In6AlP2Sb5 (R3m)

In6AlP2Sb5 was derived from In6GaAs2Sb5 (R3m; itself made from InSb by substitution) by replacing As by P, then replacing Ga by Al.

Structure relaxed by r2SCAN in the program VASP. Relaxed separately: PBEsol (VASP) and the machine-learned potential PET-MAD-S 1.6.

Computing times, on virtual CPUs of a shared Intel Xeon server
Method | k-points | One run
r2SCAN (VASP) | 8×8×8 | 11 min on 16 CPUs
PBEsol (VASP) | 8×8×8 | 5.7 min on 16 CPUs
HSE06 (VASP) | 4×4×4 | 57 min on 16 CPUs
PET-MAD-S 1.6 | n/a | under 1 s on 1 CPU
One run is the wall time to compute the 14-atom cell from scratch, at fixed geometry with those k-points, plus any analysis of its bands, orbitals and charges, which differs between methods. Semilocal runs correct the energies, forces and stresses of HSE06 (VASP) for a coarse k-mesh, and a single run's time leaves them out.

The formation energy's elemental references include orthorhombic P.

The crystal is trigonal (R3m). Its primitive cell in fractional coordinates:
a, b, c = 4.462, 4.462, 25.732 Å; α, β, γ = 90°, 94.97°, 120°
Al 0.856 0.428 0.2839
P 0.2046 0.1023 0.3069
P 0.7946 0.3973 0.192
In 0.0082 0.0041 0.0123
In 0.5741 0.287 0.8611
In 0.1399 0.5699 0.7098
In 0.7057 0.8528 0.5585
In 0.2715 0.1357 0.4072
In 0.4426 0.7213 0.1638
Sb 0.9347 0.9674 0.9021
Sb 0.5006 0.2503 0.7509
Sb 0.0665 0.5332 0.5997
Sb 0.6324 0.8162 0.4486
Sb 0.3687 0.6844 0.0531

Al has 4 P at 2.35 to 2.64 Å.

At 0 K, PET-MAD-S 1.6 finds no imaginary vibration in a supercell of 56 atoms.

Property | Method and value
Formation energy (eV/atom) | r2SCAN gives −0.235, PBEsol gives −0.078, PET-MAD-S 1.6 gives −0.238
Volume per atom (Å³) | r2SCAN gives 31.53, PBEsol gives 31.04, PET-MAD-S 1.6 gives 31.29
Bulk modulus (GPa) | PET-MAD-S 1.6 gives 49

It has no band gap in r2SCAN. It has none in HSE06 either.